Relaxed structures: InGaN2

In InGaN2, one Ga atom in 8 was replaced by Cd or Pb. All runs used one cell of 32 atoms, in which the atoms and the lattice relaxed.

Cd substituting for Ga in InGaN2 (I-42d), 1 in 8, spin-polarized, relaxed in r2SCAN (VASP):
{"group": "I-4", "cell": {"a": 6.771, "c": 19.105}, "sites": [["Cd", "2d", 0, 0.5, 0.75], ["Ga", "2a", 0, 0, 0], ["Ga", "2b", 0, 0, 0.5], ["Ga", "2c", 0, 0.5, 0.25], ["Ga", "8g", 0.2446, 0.7465, 0.1226], ["In", "4e", 0, 0, 0.2503], ["In", "4f", 0, 0.5, 0.5044], ["In", "8g", 0.245, 0.7458, 0.3771], ["N", "8g", 0.0172, 0.2439, 0.8211], ["N", "8g", 0.0174, 0.7617, 0.0588], ["N", "8g", 0.0182, 0.7717, 0.5633], ["N", "8g", 0.0186, 0.2685, 0.3125]]}

Cd substituting for Ga in InGaN2 (I-42d), 1 in 8, spin-polarized, relaxed in PBEsol (VASP):
{"group": "I-4", "cell": {"a": 6.749, "c": 19.061}, "sites": [["Cd", "2d", 0, 0.5, 0.75], ["Ga", "2a", 0, 0, 0], ["Ga", "2b", 0, 0, 0.5], ["Ga", "2c", 0, 0.5, 0.25], ["Ga", "8g", 0.2447, 0.7464, 0.1227], ["In", "4e", 0, 0, 0.2504], ["In", "4f", 0, 0.5, 0.5043], ["In", "8g", 0.2453, 0.746, 0.3771], ["N", "8g", 0.0174, 0.2447, 0.8208], ["N", "8g", 0.0175, 0.7619, 0.0589], ["N", "8g", 0.0183, 0.7718, 0.5634], ["N", "8g", 0.0185, 0.2686, 0.3125]]}

Pb substituting for Ga in InGaN2 (I-42d), 1 in 8, relaxed in r2SCAN (VASP):
{"group": "I-4", "cell": {"a": 6.826, "c": 19.02}, "sites": [["Ga", "2a", 0, 0, 0], ["Ga", "2b", 0, 0, 0.5], ["Ga", "2c", 0, 0.5, 0.25], ["Ga", "8g", 0.244, 0.2553, 0.3783], ["In", "4e", 0, 0, 0.2512], ["In", "4f", 0, 0.5, 0.5046], ["In", "8g", 0.2422, 0.7439, 0.3782], ["N", "8g", 0.0169, 0.2433, 0.8209], ["N", "8g", 0.0176, 0.7716, 0.5634], ["N", "8g", 0.0183, 0.7623, 0.0587], ["N", "8g", 0.0192, 0.269, 0.3126], ["Pb", "2d", 0, 0.5, 0.75]]}

Pb substituting for Ga in InGaN2 (I-42d), 1 in 8, relaxed in PBEsol (VASP):
{"group": "I-4", "cell": {"a": 6.806, "c": 18.966}, "sites": [["Ga", "2a", 0, 0, 0], ["Ga", "2b", 0, 0, 0.5], ["Ga", "2c", 0, 0.5, 0.25], ["Ga", "8g", 0.244, 0.2551, 0.3782], ["In", "4e", 0, 0, 0.2514], ["In", "4f", 0, 0.5, 0.5044], ["In", "8g", 0.2423, 0.7442, 0.3781], ["N", "8g", 0.0169, 0.2438, 0.8207], ["N", "8g", 0.0177, 0.7716, 0.5634], ["N", "8g", 0.0184, 0.7626, 0.0588], ["N", "8g", 0.0193, 0.2692, 0.3126], ["Pb", "2d", 0, 0.5, 0.75]]}
